Relaxed structures: InS

A uniaxial stress strained a sheet of InS along a shortest lattice vector. Positive strain is tensile. The atoms and the rest of the lattice relaxed, so that the only stress is the imposed one.

A sheet of InS, +1.5% uniaxial strain along a shortest lattice vector, relaxed in PBEsol (VASP):
4
Lattice="-1.9499 -3.312 0 3.8998 0 0 0 0 18.1385" pbc="T T F"
S 0 -0.008 6.502
In 1.95 -1.096 7.68
In 1.95 -1.096 10.459
S 0 -0.008 11.637

A sheet of InS, +3% uniaxial strain along a shortest lattice vector, relaxed in PBEsol (VASP):
4
Lattice="-1.9787 -3.2963 0 3.9574 0 0 0 0 18.1385" pbc="T T F"
S 0 -0.016 6.513
In 1.979 -1.083 7.679
In 1.979 -1.083 10.459
S 0 -0.016 11.626

A sheet of InS, +4.5% uniaxial strain along a shortest lattice vector, relaxed in PBEsol (VASP):
4
Lattice="-2.0075 -3.2809 0 4.0151 0 0 0 0 18.1385" pbc="T T F"
S 0 -0.024 6.525
In 2.008 -1.07 7.679
In 2.008 -1.07 10.46
S 0 -0.024 11.614

A sheet of InS, +4.5% uniaxial strain along a shortest lattice vector, other dimensions held, relaxed in PBEsol (VASP):
4
Lattice="-2.0075 -3.3274 0 4.0151 0 0 0 0 18.1385" pbc="T T F"
S 0 -0.017 6.539
In 2.008 -1.092 7.678
In 2.008 -1.092 10.46
S 0 -0.017 11.599
